Relaxed structures from a DFT study of Mg on Ti's site in BaTiO3 (P4mm)

They can include metastable forms and reference structures, such as a clean host or a free molecule. Learned potentials proposed many of the starting structures, and made any amorphous part.

A periodic cell (Ba12MgO36Ti11, charge -2), relaxed in r2SCAN:
60
Lattice="-3.972 -7.944 -4.1134 3.972 -7.944 4.1134 -7.944 3.972 4.1134" pbc="T T T"
Ti -5.912 -5.955 -2.144
O -1.98 -11.95 -1.998
O -3.958 -9.955 -2.01
O -1.984 -8.04 -2.02
O -5.968 -7.939 -1.999
O -7.977 -5.952 -2.001
O -4.063 -5.953 -2.016
Ba -3.973 -7.952 -0.027
Ba -7.978 -3.961 -0.012
Ba -3.956 -3.972 -0.029
O -2.003 -13.896 0.107
O -5.948 -9.926 0.063
O -1.965 -9.939 0.108
O -9.934 -5.981 0.095
O -1.989 -5.964 0.134
O -5.965 -5.941 0.107
O -5.941 -1.991 0.091
O -1.979 -1.978 0.136
Ti -1.996 -9.931 1.967
Ti -5.968 -5.958 1.965
Ti -1.996 -5.962 1.963
Ti -9.95 -5.922 1.966
Mg -9.931 -1.984 2.049
Ti -6.011 -1.987 1.965
Ti -2.02 -1.985 2.026
O -5.952 -11.927 2.072
O -2 -11.897 2.118
O 1.988 -11.822 2.098
O -7.949 -9.929 2.071
Ti -5.97 -9.932 2.085
O -3.943 -9.922 2.073
O 0.001 -9.91 2.101
O -5.945 -7.921 2.075
O -1.989 -7.946 2.122
O 1.99 -7.91 2.121
O -7.918 -5.977 2.105
O -3.969 -5.965 2.114
O -0.009 -5.962 2.107
O -5.935 -3.975 2.102
O -1.985 -3.989 2.119
O -7.858 -1.994 2.084
O -3.942 -1.994 2.109
O -5.942 -0.004 2.099
O -5.958 -9.929 3.998
Ba -7.938 -11.906 4.101
Ba -7.931 -7.964 4.098
Ba -4.003 -7.962 4.105
Ba 0.015 -7.955 4.093
Ba -7.956 -3.967 4.081
Ba -3.973 -3.961 4.102
Ba -0.002 -3.957 4.094
Ba -7.965 0.002 4.08
Ba -3.972 -0.009 4.097
O -1.986 -5.974 4.22
O -5.96 -5.937 4.213
O -5.965 -1.985 4.214
Ti -5.956 -5.991 6.088
Ti -1.966 -5.96 6.082
Ti -5.967 -1.983 6.079
O -3.962 -5.938 6.219

A periodic cell (Ba12MgO36Ti11), relaxed in r2SCAN:
60
Lattice="-3.972 -7.944 -4.1134 3.972 -7.944 4.1134 -7.944 3.972 4.1134" pbc="T T T"
O -3.677 -5.95 -2.419
Ti -6.089 -5.951 -2.193
O -1.978 -11.939 -2.02
O -3.955 -9.944 -2.033
O -5.898 -7.894 -2.004
O -7.91 -5.935 -2.024
O -1.897 -8.08 -1.925
O -1.899 -3.842 -1.916
Mg -1.791 -5.961 -1.786
Ba -0.065 -11.848 -0.061
O -5.925 -9.919 0.045
Ba -3.931 -7.939 -0.044
Ba -7.982 -3.961 0.012
Ba -3.943 -3.981 -0.033
O -2.019 -13.89 0.081
O -9.919 -5.956 0.068
O -5.875 -5.971 0.067
O -5.921 -2.002 0.096
O -1.998 -1.964 0.114
O -2.031 -9.947 0.175
O -1.988 -5.973 0.181
Ti -6 -9.93 1.84
Ti -5.947 -5.959 1.946
Ti -9.952 -5.913 1.941
O -7.916 -9.93 2.043
Ti -2.018 -9.926 2.013
O -7.872 -5.995 2.047
Ti -1.992 -5.966 2.013
Ti -5.967 -1.99 1.962
Ti -2.01 -1.991 1.951
O -1.941 -11.954 2.143
O -5.94 -11.872 2.133
O -0.005 -9.921 2.101
O -5.931 -8.001 2.127
O 1.99 -7.908 2.098
O -3.958 -5.989 2.131
O -0.008 -5.961 2.107
O -5.907 -3.996 2.08
O -1.982 -3.959 2.116
O -7.801 -1.993 2.085
O -3.922 -1.968 2.11
O -5.92 0.035 2.091
O -4.004 -9.948 2.187
O -1.996 -7.961 2.152
Ba -4.027 -7.969 4.125
Ba -0.011 -7.951 4.078
Ba 3.915 -7.987 4.059
Ba -7.925 -4.004 4.111
Ba -4.002 -3.988 4.072
Ba 0.004 -3.97 4.066
Ba -7.925 0.002 4.116
Ba -3.987 0.015 4.075
O -5.956 -5.961 4.21
O -1.987 -5.945 4.223
O -5.95 -1.987 4.204
O -6.579 -9.917 4.67
Ti -6.003 -6.011 6.084
Ti -2.061 -5.959 6.084
Ti -5.965 -1.991 6.069
O -3.927 -5.923 6.192

A periodic cell (Ba12MgO36Ti11, charge +1, atomic moments summing to 0.9 μB), relaxed in r2SCAN:
60
Lattice="-3.972 -7.944 -4.1134 3.972 -7.944 4.1134 -7.944 3.972 4.1134" pbc="T T T"
O -3.686 -5.954 -2.352
Ti -6.093 -5.954 -2.187
O -1.971 -11.933 -2.019
O -3.943 -9.942 -2.03
O -5.883 -7.898 -2.006
O -7.912 -5.937 -2.022
O -1.91 -8.061 -1.937
O -1.917 -3.865 -1.931
Mg -1.773 -5.966 -1.749
Ba -0.079 -11.822 -0.074
O -5.927 -9.92 0.033
Ba -3.934 -7.952 -0.022
Ba -7.952 -3.975 0.016
Ba -3.952 -3.968 -0.016
O -1.996 -13.891 0.094
O -5.869 -5.977 0.071
O -9.916 -5.95 0.069
O -5.92 -1.999 0.099
O -1.99 -1.975 0.11
O -2.023 -9.939 0.178
O -1.976 -5.973 0.199
Ti -5.997 -9.934 1.819
Ti -5.943 -5.956 1.947
Ti -9.957 -5.915 1.932
Ti -2.019 -9.924 2.018
Ti -1.992 -5.968 2.03
Ti -5.963 -1.989 1.96
Ti -2.007 -1.999 1.95
O -1.928 -11.956 2.14
O -5.937 -11.864 2.147
O -7.907 -9.929 2.067
O 0.004 -9.922 2.102
O -5.927 -8.007 2.141
O 1.995 -7.914 2.098
O -7.877 -5.987 2.051
O -3.951 -5.986 2.13
O 0.012 -5.96 2.114
O -5.902 -3.998 2.088
O -1.972 -3.962 2.118
O -7.802 -1.994 2.085
O -3.912 -1.967 2.107
O -5.916 0.03 2.096
O -3.997 -9.949 2.184
O -1.986 -7.958 2.157
Ba 3.9 -8.016 4.041
Ba -4.005 -7.953 4.129
Ba -0.009 -7.952 4.08
Ba -7.912 -4.006 4.121
Ba -3.998 -3.991 4.08
Ba 0.005 -3.968 4.07
Ba -7.913 0.007 4.123
Ba -3.983 0.017 4.083
O -5.956 -5.967 4.206
O -1.98 -5.942 4.229
O -5.94 -1.986 4.208
O -6.668 -9.917 4.766
Ti -6.007 -6.015 6.073
Ti -2.058 -5.967 6.085
Ti -5.969 -1.994 6.064
O -3.932 -5.934 6.192

A periodic cell (Ba12MgO36Ti11), relaxed in r2SCAN:
60
Lattice="-3.972 -7.944 -4.1134 3.972 -7.944 4.1134 -7.944 3.972 4.1134" pbc="T T T"
Ti -2.048 -10.064 -2.108
Ti -6.137 -5.993 -2.091
O -1.979 -11.888 -1.997
O -3.962 -9.952 -1.988
O -5.988 -7.925 -1.968
O -2.384 -7.639 -2.027
O -3.53 -6.566 -2.022
O -7.936 -5.922 -2.003
Ba -7.983 -3.953 -0.008
Ba -3.928 -3.979 -0.018
O -5.954 -9.923 0.076
O -1.964 -9.921 0.069
Ba -4.016 -7.989 0.088
O -9.955 -5.941 0.139
O -5.936 -5.929 0.057
O -5.914 -1.992 0.068
O -1.942 -13.911 0.172
O -1.926 -5.905 0.184
O -1.983 -1.974 0.153
Ti -5.961 -1.986 1.928
Ti -1.993 -9.922 1.962
Ti -5.962 -5.933 1.954
Ti -1.978 -5.924 1.977
Ti -2.016 -1.972 2.038
Mg -9.718 -1.79 1.955
O -1.845 -11.977 2.118
O -5.96 -11.929 2.091
O 1.965 -11.789 2.078
Ti -6.017 -9.962 2.084
O -3.892 -9.981 2.07
O -7.958 -9.918 2.096
O 0.021 -9.884 2.078
O -1.974 -7.963 2.106
O -6.002 -7.869 2.067
O 1.982 -7.906 2.094
O -3.985 -5.954 2.101
O -8.007 -5.832 2.091
O -5.921 -3.96 2.082
O -1.979 -3.98 2.145
O -7.803 -1.978 2.074
O -3.947 -1.995 2.107
O -5.915 0.025 2.109
O 0.023 -5.946 2.156
O -5.893 -9.862 3.958
Ba -3.977 -7.933 4.038
Ba -7.942 -7.967 4.094
Ba 0 -7.96 4.086
Ba -0.039 -3.966 4.121
Ba -7.986 -3.934 4.064
Ba -3.972 -3.942 4.078
Ba -7.968 0.01 4.084
Ba -3.982 -0.03 4.116
O -1.989 -5.971 4.234
O -5.979 -5.916 4.182
O -5.97 -1.976 4.252
Ti -6.021 -5.977 6.037
Ti -2.085 -5.974 6.074
Ti -5.985 -2.059 6.084
O -3.959 -5.955 6.184
Ba -4.014 -4.01 8.169

A periodic cell (Ba26MgO78Ti25, charge -2), relaxed in r2SCAN:
130
Lattice="11.9159 3.972 0 0 11.9159 -4.1134 3.972 0 12.3402" pbc="T T T"
Ti 5.941 9.936 -2.155
Ti 9.92 9.935 -2.154
Ti 1.964 9.983 -2.161
Ti 9.899 13.905 -2.154
O 1.991 7.895 -2.008
O 5.96 7.928 -2.006
O 3.994 9.904 -2.01
O 7.951 9.915 -2.004
O 11.912 9.909 -2.007
O 1.99 11.826 -2.027
O 5.981 11.897 -2.006
O 9.937 11.898 -2.004
O 7.991 13.891 -2
O 11.926 13.876 -2.007
O 1.984 1.977 -0.131
Ba 3.953 3.954 -0.018
Ba 7.939 3.969 -0.026
Ba 3.965 7.937 -0.029
Ba 7.941 7.94 -0.025
Ba 11.929 7.927 -0.015
Ba 3.97 11.93 -0.031
Ba 7.933 11.928 -0.02
Ba 11.919 11.912 -0.028
O 5.977 1.982 0.099
O 1.979 5.968 0.096
O 5.943 5.955 0.107
O 9.905 5.957 0.093
O 1.988 9.933 0.105
O 5.955 9.93 0.105
O 9.926 9.932 0.113
O 9.942 13.908 0.108
Mg 1.982 1.983 2.036
Ti 5.902 1.986 1.963
Ti 2.002 5.898 1.956
Ti 5.98 5.952 1.958
Ti 9.975 5.951 1.952
Ti 1.985 9.9 1.955
Ti 5.955 9.927 1.957
Ti 9.934 9.923 1.957
Ti 9.927 13.895 1.956
O 4.061 1.98 2.091
O 5.964 3.978 2.104
O 9.914 3.967 2.107
O 1.975 4.059 2.091
O 3.954 5.983 2.108
O 7.89 5.968 2.112
O 11.817 5.962 2.09
O 1.977 8.004 2.113
O 5.943 7.962 2.099
O 9.901 7.964 2.107
O 7.934 9.946 2.104
O 3.971 9.953 2.1
O 11.89 9.957 2.108
O 5.954 11.915 2.096
O 9.925 11.934 2.106
O 11.913 13.926 2.102
Ba 3.97 3.959 4.082
Ba 7.925 3.963 4.091
Ba 11.922 3.975 4.075
Ba 3.966 7.948 4.081
Ba 7.931 7.949 4.082
Ba 11.919 7.941 4.077
Ba 3.982 11.934 4.088
Ba 7.922 11.932 4.087
Ba 11.915 11.918 4.081
O 1.975 1.993 4.247
O 5.964 1.988 4.244
O 5.941 5.962 4.22
O 9.912 5.961 4.22
O 5.951 9.916 4.213
O 9.926 9.933 4.223
O 13.895 9.943 4.226
O 9.948 13.905 4.218
O 13.903 13.913 4.229
Ti 5.951 1.986 6.143
Ti 13.896 5.939 6.071
Ti 5.95 5.965 6.072
Ti 9.922 5.952 6.066
Ti 5.945 9.946 6.068
Ti 9.919 9.932 6.067
Ti 13.898 9.921 6.072
Ti 9.916 13.907 6.068
Ti 13.889 13.906 6.073
O 3.959 1.998 6.215
O 7.961 1.998 6.211
O 5.952 3.988 6.21
O 9.927 3.986 6.215
O 13.896 4.001 6.225
O 3.963 5.96 6.216
O 7.939 5.961 6.213
O 11.897 5.97 6.218
O 5.954 7.931 6.212
O 9.924 7.948 6.217
O 13.894 7.963 6.225
O 3.976 9.927 6.218
O 7.949 9.927 6.216
O 11.912 9.934 6.219
O 5.958 11.88 6.176
O 9.934 11.911 6.22
O 13.902 11.918 6.225
O 11.931 13.9 6.217
O 5.957 1.982 8.248
Ba 3.982 3.96 8.203
Ba 7.921 3.962 8.198
Ba 11.915 3.975 8.192
Ba 3.971 7.948 8.197
Ba 7.935 7.945 8.193
Ba 11.91 7.944 8.195
Ba 7.922 11.932 8.205
Ba 11.908 11.917 8.199
O 5.952 5.961 8.324
O 9.923 5.953 8.337
O 13.879 5.963 8.338
O 5.961 9.908 8.314
O 9.931 9.926 8.338
O 13.898 9.927 8.342
O 13.909 13.899 8.337
Ti 5.951 5.99 10.179
Ti 9.923 5.962 10.183
Ti 13.897 5.964 10.184
O 3.946 1.979 10.291
Ti 5.946 2.015 10.303
O 7.974 1.979 10.29
O 5.957 3.964 10.29
O 9.932 3.96 10.334
O 13.903 3.968 10.339
O 7.947 5.936 10.329
O 11.902 5.947 10.331
O 13.897 7.933 10.34
Ba 3.987 0.015 12.321

A periodic cell (Ba26MgO78Ti25), relaxed in r2SCAN:
130
Lattice="11.9159 3.972 0 0 11.9159 -4.1134 3.972 0 12.3402" pbc="T T T"
Ti 5.931 9.93 -2.159
Ti 9.903 9.934 -2.167
Ti 9.912 13.885 -2.151
Ti 1.973 9.974 -2.14
O 1.988 7.883 -1.995
O 5.96 7.925 -2.003
O 4 9.88 -1.998
O 7.944 9.919 -2.009
O 11.898 9.926 -2.018
O 5.981 11.899 -2.003
O 9.92 11.914 -2
O 7.983 13.922 -1.984
O 11.906 13.876 -1.999
O 2.057 11.78 -1.917
Ba 3.918 3.96 0.011
Ba 7.91 3.952 -0.039
Ba 3.956 7.937 -0.023
Ba 7.913 7.959 -0.048
Ba 11.853 8.011 -0.049
Ba 3.99 11.886 0.012
Ba 7.938 11.916 -0.027
Ba 11.916 11.911 -0.023
O 5.968 1.983 0.103
O 1.98 5.958 0.119
O 5.936 5.951 0.119
O 9.88 5.961 0.071
O 1.982 9.896 0.135
O 5.96 9.928 0.127
O 9.899 9.947 0.129
O 9.935 13.905 0.117
O 1.338 1.99 0.572
O 12.19 5.96 1.703
Ti 9.791 5.96 1.907
Ti 5.941 1.984 1.961
Ti 1.952 5.918 1.982
Ti 5.879 5.954 1.959
Ti 1.974 9.893 1.974
Ti 5.952 9.919 1.97
Ti 9.914 9.943 1.97
Ti 9.92 13.905 1.954
O 4.099 1.992 2.11
O 5.984 4.002 2.115
O 9.976 4.019 2.106
O 3.996 6.008 2.118
O 7.963 5.971 2.088
O 9.97 7.911 2.108
O 1.981 7.983 2.146
O 5.979 7.951 2.12
O 3.982 9.934 2.118
O 7.948 9.922 2.127
O 11.889 9.955 2.119
O 5.966 11.918 2.113
O 9.915 11.919 2.118
O 11.896 13.913 2.115
O 2.053 4.112 2.214
Mg 2.162 1.988 2.336
Ba 3.99 3.996 4.134
Ba 7.949 3.974 4.089
Ba 11.943 3.951 4.083
Ba 3.968 7.955 4.105
Ba 7.944 7.951 4.097
Ba 11.936 7.966 4.09
Ba 3.948 11.89 4.089
Ba 7.94 11.906 4.094
Ba 11.897 11.926 4.1
O 5.97 1.988 4.23
O 5.964 5.965 4.231
O 10.012 5.96 4.176
O 9.922 9.93 4.238
O 13.887 13.897 4.236
O 1.977 1.986 4.304
O 5.958 9.944 4.252
O 13.897 9.97 4.259
O 9.884 13.901 4.262
Ti 9.946 5.959 6.047
Ti 5.959 1.984 6.064
Ti 13.899 5.941 6.136
Ti 5.96 5.96 6.077
Ti 5.948 9.928 6.098
Ti 9.914 9.935 6.086
Ti 13.889 9.935 6.091
Ti 9.896 13.901 6.108
Ti 13.876 13.889 6.075
O 3.978 1.989 6.24
O 7.946 1.994 6.221
O 5.962 3.979 6.221
O 9.929 3.978 6.21
O 3.98 5.968 6.228
O 7.96 5.961 6.193
O 11.901 5.961 6.241
O 5.964 7.947 6.231
O 9.926 7.94 6.214
O 13.897 7.955 6.247
O 3.965 9.915 6.216
O 7.936 9.938 6.233
O 11.904 9.931 6.223
O 9.902 11.914 6.24
O 13.891 11.922 6.245
O 11.896 13.892 6.22
O 13.896 3.975 6.25
O 5.938 11.951 6.265
Ba 3.953 3.994 8.201
Ba 7.946 3.984 8.197
Ba 11.893 3.96 8.211
Ba 3.976 7.944 8.215
Ba 7.936 7.942 8.206
Ba 11.895 7.944 8.207
Ba 7.901 11.915 8.245
Ba 11.895 11.913 8.208
Ba 15.829 15.818 8.187
O 5.961 1.984 8.281
O 5.964 5.935 8.348
O 9.913 5.947 8.348
O 13.881 5.956 8.334
O 5.959 9.919 8.329
O 9.909 9.932 8.335
O 13.89 9.941 8.335
O 13.877 13.888 8.345
Ti 5.899 1.992 10.072
Ti 5.947 5.986 10.203
Ti 9.906 5.954 10.19
Ti 13.873 5.953 10.188
O 3.96 1.974 10.285
O 13.882 3.964 10.331
O 7.937 5.926 10.347
O 11.905 5.94 10.329
O 13.882 7.942 10.322
O 7.879 1.975 10.422
O 5.935 3.91 10.38
O 9.903 3.961 10.357

A periodic cell (Ba12MgO36Ti11), relaxed in HSE06:
60
Lattice="-3.972 -7.944 -4.1134 3.972 -7.944 4.1134 -7.944 3.972 4.1134" pbc="T T T"
O -3.669 -5.953 -2.424
Ti -6.126 -5.954 -2.213
O -1.974 -11.95 -2.01
O -3.95 -9.941 -2.025
O -5.903 -7.886 -1.993
O -7.915 -5.933 -2.008
O -1.877 -8.117 -1.905
O -1.885 -3.81 -1.895
Mg -1.78 -5.964 -1.783
Ba -3.937 -7.964 -0.053
Ba -7.963 -3.973 -0.002
Ba -3.957 -3.952 -0.04
O -2.04 -13.887 0.102
O -5.92 -9.922 0.057
O -5.863 -5.98 0.091
O -9.912 -5.948 0.09
O -5.915 -1.994 0.115
O -1.997 -1.95 0.141
O -2.029 -9.963 0.203
O -1.989 -5.974 0.184
Ti -6.007 -9.933 1.821
Ti -5.957 -5.961 1.919
Ti -9.965 -5.921 1.917
Ti -5.97 -1.99 1.932
Ti -2.021 -1.993 1.936
O -7.909 -9.928 2.033
Ti -2.034 -9.932 1.994
Ti -2 -5.97 1.987
O -5.932 -11.864 2.139
O -0.003 -9.921 2.107
O -5.914 -8.01 2.127
O -1.995 -7.962 2.147
O 1.99 -7.895 2.109
O -7.851 -6.008 2.056
O -3.944 -5.987 2.128
O -0.013 -5.96 2.099
O -5.898 -4.001 2.081
O -1.986 -3.963 2.106
O -7.783 -1.991 2.09
O -3.911 -1.963 2.122
O -5.922 0.039 2.093
O -1.942 -11.964 2.155
O -3.992 -9.952 2.204
Ba -8.005 -7.894 4.044
Ba -0.005 -3.974 4.037
Ba 3.905 -7.969 4.053
Ba -4.015 -7.941 4.097
Ba -0.019 -7.943 4.055
Ba -7.9 -4.026 4.112
Ba -4.01 -3.989 4.059
Ba -7.908 0.031 4.124
Ba -3.997 0.013 4.074
O -5.95 -5.964 4.234
O -1.988 -5.937 4.243
O -5.957 -1.985 4.222
O -6.624 -9.92 4.697
Ti -5.976 -1.996 6.037
Ti -6.015 -6.011 6.064
Ti -2.079 -5.959 6.059
O -3.915 -5.909 6.205

A periodic cell (Ba12MgO36Ti11, charge -2), relaxed in HSE06:
60
Lattice="-3.972 -7.944 -4.1134 3.972 -7.944 4.1134 -7.944 3.972 4.1134" pbc="T T T"
Ti -5.914 -5.958 -2.169
O -1.976 -11.958 -1.983
O -3.952 -9.958 -1.995
O -1.978 -8.063 -2.011
O -5.971 -7.943 -1.988
O -7.984 -5.953 -1.984
O -4.086 -5.954 -2.008
Ba -3.995 -7.966 -0.035
Ba -7.978 -3.953 -0.038
Ba -3.969 -3.96 -0.043
O -2.008 -13.897 0.129
O -5.945 -9.927 0.097
O -1.962 -9.94 0.133
O -9.933 -5.985 0.119
O -1.988 -5.961 0.149
O -5.966 -5.937 0.13
O -5.933 -1.986 0.116
O -1.979 -1.977 0.167
Ti -1.998 -9.936 1.944
Ti -5.977 -5.957 1.939
Ti -2.003 -5.964 1.942
Ti -9.963 -5.924 1.941
Ti -6.017 -1.989 1.938
Mg -9.938 -1.989 2.012
Ti -2.031 -1.987 2.004
O -5.952 -11.931 2.084
O -2 -11.896 2.122
O 1.992 -11.8 2.109
O -7.947 -9.928 2.077
Ti -5.98 -9.937 2.073
O -3.931 -9.92 2.079
O 0.002 -9.903 2.112
O -5.941 -7.915 2.082
O -1.985 -7.944 2.117
O 1.993 -7.902 2.133
O -7.907 -5.978 2.112
O -3.96 -5.963 2.114
O -0.009 -5.963 2.105
O -5.929 -3.976 2.111
O -1.984 -3.991 2.121
O -7.838 -1.991 2.095
O -3.928 -1.995 2.126
O -5.941 -0.005 2.111
O -5.955 -9.927 3.981
Ba -7.927 -7.964 4.079
Ba -4 -7.959 4.077
Ba 0.009 -7.946 4.079
Ba -7.946 -3.979 4.069
Ba -3.959 -3.96 4.096
Ba -0.019 -3.961 4.086
Ba -7.957 0.018 4.076
Ba -3.968 -0.015 4.091
O -1.988 -5.979 4.245
O -5.953 -5.93 4.233
O -5.967 -1.987 4.238
Ti -5.958 -5.992 6.055
Ti -1.966 -5.967 6.057
Ti -5.978 -1.982 6.055
O -3.961 -5.937 6.232
Ba -3.969 -3.959 8.197

A periodic cell (Ba12MgO36Ti11, charge -1, net moment 1 μB), relaxed in HSE06:
60
Lattice="-3.972 -7.944 -4.1134 3.972 -7.944 4.1134 -7.944 3.972 4.1134" pbc="T T T"
Ti -5.908 -5.964 -2.181
O -1.963 -11.951 -1.979
O -3.964 -9.964 -2.007
O -1.979 -8.07 -1.989
O -5.964 -7.951 -2
O -7.978 -5.959 -1.995
O -4.066 -5.956 -2.037
Mg -1.988 -5.961 -1.977
Ba -3.978 -7.952 -0.05
Ba -7.957 -4.003 -0.036
Ba -3.979 -3.966 -0.044
O -2.007 -13.898 0.123
O -5.945 -9.926 0.102
O -9.939 -5.981 0.117
O -1.988 -5.962 0.148
O -5.961 -5.949 0.13
O -5.935 -1.99 0.109
O -1.981 -1.972 0.137
O -2.003 -9.944 0.169
Ti -5.971 -9.936 1.915
Ti -5.994 -5.97 1.94
Ti -2.029 -5.957 1.947
Ti -9.975 -5.923 1.939
Ti -6.024 -1.994 1.926
Ti -2.033 -1.99 1.947
Ti -1.97 -9.931 1.976
O -5.946 -11.922 2.083
O -2.01 -11.9 2.128
O 1.982 -11.791 2.122
O -0.028 -9.902 2.105
O -5.932 -7.923 2.088
O -2 -7.935 2.126
O 2 -7.903 2.134
O -7.906 -5.978 2.111
O -3.949 -5.956 2.113
O 0.014 -5.958 2.106
O -5.932 -3.975 2.101
O -1.981 -3.982 2.116
O -7.849 -1.99 2.078
O -3.928 -1.996 2.112
O -5.943 0.002 2.099
O -7.879 -9.925 2.153
O -4 -9.921 2.163
O -5.952 -9.927 4.098
Ba -7.953 -7.922 4.076
Ba -3.975 -7.918 4.087
Ba 0 -7.941 4.074
Ba -7.942 -3.979 4.074
Ba -3.989 -3.97 4.078
Ba 0.004 -3.977 4.071
Ba -7.946 0.005 4.067
Ba -3.992 -0.002 4.067
O -1.986 -5.964 4.236
O -5.959 -5.933 4.232
O -5.939 -1.985 4.259
Ti -5.936 -5.996 6.057
Ti -1.959 -5.958 6.052
Ti -6.01 -1.985 6.073
O -3.963 -5.937 6.218
Ba -3.982 -3.992 8.182

A periodic cell (Ba12MgO36Ti11, charge +1, net moment 1 μB), relaxed in HSE06:
60
Lattice="-3.972 -7.944 -4.1134 3.972 -7.944 4.1134 -7.944 3.972 4.1134" pbc="T T T"
Ti -6.134 -5.963 -2.185
O -3.864 -5.959 -2.064
O -3.926 -9.926 -2.042
O -5.887 -7.89 -2.008
O -7.928 -5.937 -2.017
O -1.91 -3.89 -1.976
Mg -1.719 -5.973 -1.723
O -5.915 -9.923 0.031
Ba -3.939 -7.977 0.006
Ba -7.919 -3.993 -0.017
Ba -3.953 -3.941 0.009
O -1.967 -13.888 0.136
O -5.867 -5.983 0.103
O -9.915 -5.943 0.069
O -5.883 -1.996 0.111
O -1.978 -1.983 0.12
O -2.006 -9.937 0.184
O -1.94 -5.974 0.21
O 0.861 -13.893 0.972
Ti -6 -9.938 1.793
Ti -9.999 -5.882 1.891
Ti -5.961 -5.938 1.931
Ti -5.957 -1.978 1.925
Ti -2.021 -2 1.937
Ti -2.03 -9.936 1.988
O -7.836 -5.974 2.042
Ti -2.003 -5.967 2.01
O -7.772 -1.994 2.044
O -1.923 -11.959 2.146
O -7.862 -9.926 2.094
O 0.038 -9.937 2.086
O -9.905 -7.952 2.078
O 2.006 -7.901 2.081
O -3.903 -5.982 2.133
O 0.041 -5.953 2.121
O -9.847 -4.072 2.138
O -5.873 -4.002 2.082
O -1.957 -3.949 2.112
O -3.893 -1.964 2.105
O -5.902 0.034 2.083
O -5.92 -11.848 2.159
O -3.95 -9.951 2.182
O -5.893 -8.028 2.157
O -1.959 -7.966 2.153
Ba -8.051 -7.812 3.939
Ba 0.007 -7.954 4.042
Ba 0.017 -3.972 4.033
Ba -3.96 -7.927 4.084
Ba -7.899 -4.013 4.117
Ba -4.004 -3.988 4.066
Ba -7.902 0.018 4.119
Ba -3.994 0.012 4.074
O -5.945 -5.975 4.206
O -1.965 -5.934 4.235
O -5.934 -1.981 4.218
Ti -6.029 -6.06 6.034
Ti -5.992 -1.995 6.036
Ti -2.055 -5.978 6.057
O -3.904 -5.945 6.177
Ba -4.081 -4.087 8.06

A periodic cell (Ba12MgO36Ti11), relaxed in DD-RSH-CAM:
60
Lattice="-3.972 -7.944 -4.1134 3.972 -7.944 4.1134 -7.944 3.972 4.1134" pbc="T T T"
O -3.672 -5.952 -2.398
Ti -6.14 -5.953 -2.205
O -1.971 -11.952 -2.01
O -3.942 -9.946 -2.028
O -5.918 -7.881 -1.999
O -7.925 -5.935 -2.018
O -1.875 -8.135 -1.904
O -1.886 -3.793 -1.895
Mg -1.777 -5.964 -1.785
Ba -0.061 -11.871 -0.06
Ba -3.935 -7.951 -0.067
Ba -3.952 -3.964 -0.051
O -5.92 -9.921 0.048
Ba -7.974 -3.97 -0.002
O -2.045 -13.886 0.12
O -9.909 -5.954 0.094
O -5.874 -5.977 0.1
O -5.917 -1.997 0.123
O -2.029 -9.964 0.221
O -1.978 -5.976 0.186
O -1.997 -1.947 0.155
Ti -6.006 -9.933 1.803
Ti -5.955 -5.962 1.914
Ti -9.962 -5.93 1.913
Ti -5.971 -1.991 1.933
Ti -2.018 -1.993 1.939
O -7.904 -9.927 2.034
Ti -2.026 -9.932 1.999
Ti -2.001 -5.971 1.979
O -5.935 -11.86 2.125
O 0.005 -9.918 2.113
O -5.915 -8.014 2.12
O -1.994 -7.963 2.144
O 1.994 -7.886 2.111
O -7.842 -6.014 2.054
O -3.942 -5.984 2.128
O -0.011 -5.96 2.102
O -5.897 -4.003 2.079
O -1.984 -3.961 2.101
O -7.778 -1.993 2.094
O -3.91 -1.967 2.11
O -5.921 0.039 2.087
O -1.955 -11.967 2.154
O -3.989 -9.949 2.186
Ba -0.023 -7.946 4.046
Ba -0.007 -3.971 4.029
Ba 3.912 -7.961 4.064
Ba -4.016 -7.942 4.098
Ba -7.906 -4.028 4.105
Ba -4.007 -3.987 4.055
Ba -7.91 0.027 4.114
Ba -3.996 0.009 4.068
O -5.947 -5.962 4.248
O -1.99 -5.939 4.244
O -5.953 -1.988 4.233
O -6.641 -9.919 4.728
Ti -5.979 -1.994 6.035
Ti -6.01 -6.001 6.07
Ti -2.078 -5.96 6.053
O -3.909 -5.903 6.203

A periodic cell (Ba12MgO36Ti11, charge -2), relaxed in DD-RSH-CAM:
60
Lattice="-3.972 -7.944 -4.1134 3.972 -7.944 4.1134 -7.944 3.972 4.1134" pbc="T T T"
Ti -5.917 -5.958 -2.169
O -1.977 -11.958 -1.986
O -3.951 -9.959 -1.996
O -1.979 -8.069 -2.014
O -5.972 -7.944 -1.989
O -7.986 -5.952 -1.987
O -4.091 -5.954 -2.011
Ba -3.99 -7.962 -0.039
Ba -7.978 -3.955 -0.038
Ba -3.964 -3.964 -0.049
O -2.01 -13.899 0.139
O -5.945 -9.926 0.105
O -1.962 -9.94 0.144
O -9.935 -5.988 0.126
O -5.966 -5.938 0.139
O -5.929 -1.987 0.124
O -1.988 -5.961 0.164
O -1.979 -1.977 0.179
Ti -1.998 -9.935 1.943
Ti -5.975 -5.957 1.937
Ti -2.002 -5.964 1.942
Ti -9.962 -5.926 1.938
Ti -6.013 -1.989 1.936
Mg -9.938 -1.989 2.002
Ti -2.028 -1.987 2.003
O -5.952 -11.932 2.082
O -2 -11.895 2.121
O 1.991 -11.793 2.105
O -7.947 -9.928 2.077
Ti -5.98 -9.936 2.069
O -3.93 -9.92 2.081
O 0.002 -9.902 2.109
O -5.941 -7.914 2.081
O -1.986 -7.944 2.119
O 1.992 -7.903 2.131
O -7.906 -5.978 2.111
O -3.96 -5.964 2.116
O -0.008 -5.962 2.107
O -5.929 -3.977 2.107
O -1.984 -3.991 2.124
O -7.831 -1.991 2.091
O -3.927 -1.995 2.126
O -5.94 -0.004 2.107
O -5.955 -9.927 3.978
Ba -7.929 -7.964 4.076
Ba -4 -7.96 4.076
Ba 0.01 -7.948 4.076
Ba -7.951 -3.974 4.062
Ba -3.962 -3.959 4.093
Ba -0.015 -3.958 4.084
Ba -7.961 0.014 4.069
Ba -3.968 -0.013 4.089
O -5.955 -5.928 4.239
O -5.966 -1.987 4.248
O -1.987 -5.978 4.253
Ti -5.96 -5.989 6.049
Ti -1.968 -5.966 6.056
Ti -5.977 -1.983 6.054
O -3.961 -5.936 6.228
Ba -3.969 -3.961 8.195
